Relaxed structures: Bi2O3

In Bi2O3, one Bi atom in 16 (3-fold site) was replaced by Si or Ge. All runs used one cell of 40 atoms, in which the atoms and the lattice relaxed.

Bi2O3 (P31c), relaxed in HISS:
{"group": "P31c", "cell": {"a": 7.788, "c": 6.064}, "sites": [["Bi", "2b", "1/3", "2/3", 0.9931], ["Bi", "6c", 0.1396, 0.338, 0.4922], ["O", "6c", 0.0851, 0.4867, 0.7994], ["O", "6c", 0.1145, 0.8701, 0.113]]}

Si substituting for Bi (3-fold site) in Bi2O3 (P31c), 1 in 16, spin-polarized, relaxed in r2SCAN:
{"group": "P3", "cell": {"a": 7.788, "c": 12.61}, "sites": [["Bi", "1b", "1/3", "2/3", 0.5005], ["Bi", "1c", "2/3", "1/3", 0.2622], ["Bi", "1c", "2/3", "1/3", 0.7525], ["Bi", "3d", 0.1553, 0.8171, 0.7499], ["Bi", "3d", 0.1586, 0.8291, 0.2699], ["Bi", "3d", 0.3339, 0.2131, 0.9861], ["Bi", "3d", 0.362, 0.2183, 0.5006], ["O", "3d", 0.0789, 0.5903, 0.5959], ["O", "3d", 0.1022, 0.2434, 0.9222], ["O", "3d", 0.104, 0.5877, 0.0738], ["O", "3d", 0.1212, 0.2553, 0.4335], ["O", "3d", 0.2574, 0.1219, 0.7012], ["O", "3d", 0.2577, 0.1263, 0.217], ["O", "3d", 0.4953, 0.4088, 0.8556], ["O", "3d", 0.5149, 0.434, 0.3633], ["Si", "1b", "1/3", "2/3", 0.0636]]}

Si substituting for Bi (3-fold site) in Bi2O3 (P31c), 1 in 16, spin-polarized, relaxed in PBEsol:
{"group": "P3", "cell": {"a": 7.668, "c": 12.103}, "sites": [["Bi", "1b", "1/3", "2/3", 0.4981], ["Bi", "1c", "2/3", "1/3", 0.2505], ["Bi", "1c", "2/3", "1/3", 0.7459], ["Bi", "3d", 0.1581, 0.8068, 0.7536], ["Bi", "3d", 0.1602, 0.8216, 0.2654], ["Bi", "3d", 0.3439, 0.1953, 0.9942], ["Bi", "3d", 0.3596, 0.2035, 0.5056], ["O", "3d", 0.0711, 0.5674, 0.5999], ["O", "3d", 0.0962, 0.5682, 0.0824], ["O", "3d", 0.1123, 0.2468, 0.9325], ["O", "3d", 0.1203, 0.2529, 0.441], ["O", "3d", 0.2575, 0.1227, 0.6938], ["O", "3d", 0.2589, 0.1277, 0.1987], ["O", "3d", 0.5027, 0.4241, 0.8532], ["O", "3d", 0.513, 0.442, 0.3544], ["Si", "1b", "1/3", "2/3", 0.0675]]}

Si substituting for Bi (3-fold site) in Bi2O3 (P31c), 1 in 16, spin-polarized, relaxed in r2SCAN+D3(BJ):
{"group": "P3", "cell": {"a": 7.707, "c": 12.313}, "sites": [["Bi", "1b", "1/3", "2/3", 0.4989], ["Bi", "1c", "2/3", "1/3", 0.2554], ["Bi", "1c", "2/3", "1/3", 0.7492], ["Bi", "3d", 0.159, 0.8145, 0.7518], ["Bi", "3d", 0.1617, 0.828, 0.2676], ["Bi", "3d", 0.3396, 0.2064, 0.9898], ["Bi", "3d", 0.3627, 0.2125, 0.5025], ["O", "3d", 0.0752, 0.5785, 0.5976], ["O", "3d", 0.1003, 0.5772, 0.0769], ["O", "3d", 0.1065, 0.2442, 0.9274], ["O", "3d", 0.1208, 0.2538, 0.4359], ["O", "3d", 0.2569, 0.1273, 0.2095], ["O", "3d", 0.2576, 0.1231, 0.6995], ["O", "3d", 0.5008, 0.4174, 0.8556], ["O", "3d", 0.5159, 0.4383, 0.3588], ["Si", "1b", "1/3", "2/3", 0.0639]]}

Ge substituting for Bi (3-fold site) in Bi2O3 (P31c), 1 in 16, spin-polarized, relaxed in r2SCAN:
{"group": "P3", "cell": {"a": 7.796, "c": 12.256}, "sites": [["Bi", "1b", "1/3", "2/3", 0.4987], ["Bi", "1c", "2/3", "1/3", 0.2566], ["Bi", "1c", "2/3", "1/3", 0.752], ["Bi", "3d", 0.1565, 0.8216, 0.2596], ["Bi", "3d", 0.1585, 0.8189, 0.7553], ["Bi", "3d", 0.3421, 0.2178, 0.9943], ["Bi", "3d", 0.3484, 0.2134, 0.501], ["Ge", "1b", "1/3", "2/3", 0.0305], ["O", "3d", 0.079, 0.5883, 0.5957], ["O", "3d", 0.098, 0.6012, 0.0912], ["O", "3d", 0.1075, 0.2432, 0.93], ["O", "3d", 0.1164, 0.2483, 0.4367], ["O", "3d", 0.2529, 0.1222, 0.6999], ["O", "3d", 0.2541, 0.1232, 0.206], ["O", "3d", 0.5013, 0.418, 0.8546], ["O", "3d", 0.5067, 0.4264, 0.3584]]}

Ge substituting for Bi (3-fold site) in Bi2O3 (P31c), 1 in 16, spin-polarized, relaxed in PBEsol:
{"group": "P3", "cell": {"a": 7.677, "c": 11.983}, "sites": [["Bi", "1b", "1/3", "2/3", 0.4977], ["Bi", "1c", "2/3", "1/3", 0.249], ["Bi", "1c", "2/3", "1/3", 0.7457], ["Bi", "3d", 0.1567, 0.8116, 0.2564], ["Bi", "3d", 0.1588, 0.8078, 0.7556], ["Bi", "3d", 0.347, 0.202, 0.9983], ["Bi", "3d", 0.3507, 0.1999, 0.5046], ["Ge", "1b", "1/3", "2/3", 0.0293], ["O", "3d", 0.0732, 0.5704, 0.601], ["O", "3d", 0.0913, 0.5815, 0.0966], ["O", "3d", 0.1131, 0.2482, 0.9378], ["O", "3d", 0.119, 0.2528, 0.4425], ["O", "3d", 0.2549, 0.1221, 0.6948], ["O", "3d", 0.2559, 0.1232, 0.1956], ["O", "3d", 0.5038, 0.4265, 0.852], ["O", "3d", 0.5055, 0.4324, 0.3529]]}

Ge substituting for Bi (3-fold site) in Bi2O3 (P31c), 1 in 16, spin-polarized, relaxed in r2SCAN+D3(BJ):
{"group": "P3", "cell": {"a": 7.711, "c": 12.041}, "sites": [["Bi", "1b", "1/3", "2/3", 0.4982], ["Bi", "1c", "2/3", "1/3", 0.2517], ["Bi", "1c", "2/3", "1/3", 0.7482], ["Bi", "3d", 0.1571, 0.8165, 0.2579], ["Bi", "3d", 0.159, 0.8129, 0.7561], ["Bi", "3d", 0.3451, 0.2089, 0.9974], ["Bi", "3d", 0.3494, 0.2053, 0.5036], ["Ge", "1b", "1/3", "2/3", 0.0297], ["O", "3d", 0.076, 0.5786, 0.5985], ["O", "3d", 0.0944, 0.5901, 0.0935], ["O", "3d", 0.1101, 0.2444, 0.9351], ["O", "3d", 0.1171, 0.249, 0.4403], ["O", "3d", 0.252, 0.1216, 0.6969], ["O", "3d", 0.253, 0.1227, 0.1999], ["O", "3d", 0.5018, 0.4215, 0.8526], ["O", "3d", 0.5054, 0.4288, 0.3544]]}
